Relaxed structures: Al8As5Sb3

In Al8As5Sb3, every Al atom was replaced by Ga or In. Each began in the structure of Al8As5Sb3, and the atoms and the lattice relaxed within its symmetry.

Al8As5Sb3 (R3m), relaxed in PBEsol:
{"group": "R3m", "cell": {"a": 4.14, "c": 81.275}, "sites": [["Al", "3a", 0, 0, 0.1259], ["Al", "3a", 0, 0, 0.2503], ["Al", "3a", 0, 0, 0.3747], ["Al", "3a", 0, 0, 0.5043], ["Al", "3a", 0, 0, 0.6233], ["Al", "3a", 0, 0, 0.7476], ["Al", "3a", 0, 0, 0.8773], ["Al", "3a", 0, 0, 0.9962], ["As", "3a", 0, 0, 0.22], ["As", "3a", 0, 0, 0.593], ["As", "3a", 0, 0, 0.7173], ["As", "3a", 0, 0, 0.847], ["As", "3a", 0, 0, 0.9659], ["Sb", "3a", 0, 0, 0.0934], ["Sb", "3a", 0, 0, 0.342], ["Sb", "3a", 0, 0, 0.4717]]}

Ga8As5Sb3 (R3m), relaxed in r2SCAN (doubtful: two programs disagree under PBEsol):
{"group": "R3m", "cell": {"a": 4.136, "c": 81.049}, "sites": [["As", "3a", 0, 0, 0.22], ["As", "3a", 0, 0, 0.5932], ["As", "3a", 0, 0, 0.7176], ["As", "3a", 0, 0, 0.8468], ["As", "3a", 0, 0, 0.9664], ["Ga", "3a", 0, 0, 0.1257], ["Ga", "3a", 0, 0, 0.2503], ["Ga", "3a", 0, 0, 0.3747], ["Ga", "3a", 0, 0, 0.5039], ["Ga", "3a", 0, 0, 0.6235], ["Ga", "3a", 0, 0, 0.7478], ["Ga", "3a", 0, 0, 0.8771], ["Ga", "3a", 0, 0, 0.9966], ["Sb", "3a", 0, 0, 0.0933], ["Sb", "3a", 0, 0, 0.342], ["Sb", "3a", 0, 0, 0.4712]]}

Ga8As5Sb3 (R3m), relaxed in PBEsol (doubtful: two programs disagree under PBEsol):
{"group": "R3m", "cell": {"a": 4.128, "c": 80.826}, "sites": [["As", "3a", 0, 0, 0.0338], ["As", "3a", 0, 0, 0.1532], ["As", "3a", 0, 0, 0.2825], ["As", "3a", 0, 0, 0.4069], ["As", "3a", 0, 0, 0.7801], ["Ga", "3a", 0, 0, 0.0035], ["Ga", "3a", 0, 0, 0.1227], ["Ga", "3a", 0, 0, 0.2523], ["Ga", "3a", 0, 0, 0.3765], ["Ga", "3a", 0, 0, 0.4959], ["Ga", "3a", 0, 0, 0.6254], ["Ga", "3a", 0, 0, 0.7497], ["Ga", "3a", 0, 0, 0.8742], ["Sb", "3a", 0, 0, 0.5287], ["Sb", "3a", 0, 0, 0.658], ["Sb", "3a", 0, 0, 0.9067]]}

In8As5Sb3 (R3m), relaxed in r2SCAN:
{"group": "R3m", "cell": {"a": 4.44, "c": 87.08}, "sites": [["As", "3a", 0, 0, 0.2199], ["As", "3a", 0, 0, 0.5931], ["As", "3a", 0, 0, 0.7175], ["As", "3a", 0, 0, 0.8467], ["As", "3a", 0, 0, 0.9663], ["In", "3a", 0, 0, 0.1257], ["In", "3a", 0, 0, 0.2503], ["In", "3a", 0, 0, 0.3747], ["In", "3a", 0, 0, 0.5039], ["In", "3a", 0, 0, 0.6236], ["In", "3a", 0, 0, 0.7478], ["In", "3a", 0, 0, 0.8771], ["In", "3a", 0, 0, 0.9966], ["Sb", "3a", 0, 0, 0.0934], ["Sb", "3a", 0, 0, 0.3421], ["Sb", "3a", 0, 0, 0.4713]]}

In8As5Sb3 (R3m), relaxed in PBEsol:
{"group": "R3m", "cell": {"a": 4.421, "c": 86.674}, "sites": [["As", "3a", 0, 0, 0.2199], ["As", "3a", 0, 0, 0.593], ["As", "3a", 0, 0, 0.7174], ["As", "3a", 0, 0, 0.8466], ["As", "3a", 0, 0, 0.9663], ["In", "3a", 0, 0, 0.1258], ["In", "3a", 0, 0, 0.2504], ["In", "3a", 0, 0, 0.3746], ["In", "3a", 0, 0, 0.504], ["In", "3a", 0, 0, 0.6235], ["In", "3a", 0, 0, 0.7478], ["In", "3a", 0, 0, 0.8772], ["In", "3a", 0, 0, 0.9966], ["Sb", "3a", 0, 0, 0.0934], ["Sb", "3a", 0, 0, 0.3422], ["Sb", "3a", 0, 0, 0.4714]]}

Ga8As5Sb3 (R3m), held on the lattice of Al8As5Sb3, relaxed in r2SCAN:
{"group": "R3m", "cell": {"a": 4.147, "c": 81.432}, "sites": [["As", "3a", 0, 0, 0.0336], ["As", "3a", 0, 0, 0.1532], ["As", "3a", 0, 0, 0.2824], ["As", "3a", 0, 0, 0.4068], ["As", "3a", 0, 0, 0.78], ["Ga", "3a", 0, 0, 0.0034], ["Ga", "3a", 0, 0, 0.1229], ["Ga", "3a", 0, 0, 0.2522], ["Ga", "3a", 0, 0, 0.3765], ["Ga", "3a", 0, 0, 0.4961], ["Ga", "3a", 0, 0, 0.6253], ["Ga", "3a", 0, 0, 0.7497], ["Ga", "3a", 0, 0, 0.8743], ["Sb", "3a", 0, 0, 0.5289], ["Sb", "3a", 0, 0, 0.658], ["Sb", "3a", 0, 0, 0.9068]]}

Ga8As5Sb3 (R3m), held on the lattice of Al8As5Sb3, relaxed in PBEsol:
{"group": "R3m", "cell": {"a": 4.14, "c": 81.276}, "sites": [["As", "3a", 0, 0, 0.0337], ["As", "3a", 0, 0, 0.1532], ["As", "3a", 0, 0, 0.2825], ["As", "3a", 0, 0, 0.4069], ["As", "3a", 0, 0, 0.78], ["Ga", "3a", 0, 0, 0.0035], ["Ga", "3a", 0, 0, 0.1227], ["Ga", "3a", 0, 0, 0.2523], ["Ga", "3a", 0, 0, 0.3766], ["Ga", "3a", 0, 0, 0.4959], ["Ga", "3a", 0, 0, 0.6254], ["Ga", "3a", 0, 0, 0.7497], ["Ga", "3a", 0, 0, 0.8742], ["Sb", "3a", 0, 0, 0.5287], ["Sb", "3a", 0, 0, 0.658], ["Sb", "3a", 0, 0, 0.9067]]}
